Trigonal InCoTeSe from first principles

InCoTeSe was modelled from ScCoTeSe (P3m1; itself made from ScTe by substitution) by replacing Sc by In.

The geometry is from LDA (VASP, 450 eV cutoff) under symmetry constraints. Values from the machine-learned potential PET-OMat-S follow a separate relaxation.

Computing times, on virtual CPUs of a shared server
Method | k-points | One run
LDA (VASP) | 11×11×6 | 2.3 min on 1 CPU
PET-OMat-S | n/a | under 1 s on 1 CPU
One run is the wall time to compute the 4-atom cell from scratch, at fixed geometry with those k-points, plus any analysis of its bands, orbitals and charges, which differs between methods.

The density of states is a broadened average over interpolated bands, and can be 20% or more from the value at the Fermi level itself. The properties listed below are for a state with no moment on Co. The Fermi velocity is from interpolated bands, which at times puts it 10 to 20% too low.

Trigonal, P3m1 (No. 156), with a = 3.692 Å, c = 7.143 Å
In 1a (0, 0, 0.531)
Co 1a (0, 0, 0.981)
Se 1c (2/3, 1/3, 0.825)
Te 1b (1/3, 2/3, 0.163)

Property | LDA | PET-OMat-S
Formation energy (eV/atom) | −0.237 | −0.206
Volume per atom (Å³) | 21.09 | 23.34
Bulk modulus (GPa) | n/a | 32
Density of states at E_F (states/eV per atom) | 0.41 | n/a
Mean Fermi velocity (10⁵ m/s) | 4.6 | n/a

It has no band gap in LDA.

At 0 K, PET-OMat-S finds no imaginary vibration in a supercell of 16 atoms.